Relaxed structures: MoGeSi

In MoGeSi, one Ge atom in 9 was replaced by As, Sn or Pb. All runs used one cell of 27 atoms, in which the atoms and the lattice relaxed.

As substituting for Ge in MoGeSi (I4mm), 1 in 9, relaxed in PBE (GPAW):
{"group": "I4mm", "cell": {"a": 9.835, "c": 8.102}, "sites": [["As", "2a", 0, 0, 0.6702], ["Ge", "8c", 0.1668, 0.1668, 0.1686], ["Ge", "8d", 0, 0.3343, 0.6679], ["Mo", "2a", 0, 0, 0.3392], ["Mo", "8c", 0.1653, 0.1653, 0.8358], ["Mo", "8d", 0, 0.3332, 0.3376], ["Si", "2a", 0, 0, 0.0006], ["Si", "8c", 0.1683, 0.1683, 0.4934], ["Si", "8d", 0, 0.3332, 0.9942]]}

Sn substituting for Ge in MoGeSi (I4mm), 1 in 9, relaxed in PBE (GPAW):
{"group": "I4mm", "cell": {"a": 9.879, "c": 8.153}, "sites": [["Ge", "8c", 0.1669, 0.1669, 0.1685], ["Ge", "8d", 0, 0.3333, 0.6693], ["Mo", "2a", 0, 0, 0.3294], ["Mo", "8c", 0.1689, 0.1689, 0.8412], ["Mo", "8d", 0, 0.334, 0.3376], ["Si", "2a", 0, 0, 0.9982], ["Si", "8c", 0.1694, 0.1694, 0.4903], ["Si", "8d", 0, 0.3341, 0.9952], ["Sn", "2a", 0, 0, 0.6643]]}

Pb substituting for Ge in MoGeSi (I4mm), 1 in 9, relaxed in PBE (GPAW):
{"group": "I4mm", "cell": {"a": 9.902, "c": 8.19}, "sites": [["Ge", "8c", 0.1669, 0.1669, 0.1685], ["Ge", "8d", 0, 0.3333, 0.67], ["Mo", "2a", 0, 0, 0.3248], ["Mo", "8c", 0.1698, 0.1698, 0.843], ["Mo", "8d", 0, 0.3341, 0.3382], ["Pb", "2a", 0, 0, 0.6619], ["Si", "2a", 0, 0, 0.0006], ["Si", "8c", 0.1713, 0.1713, 0.4882], ["Si", "8d", 0, 0.3344, 0.9953]]}
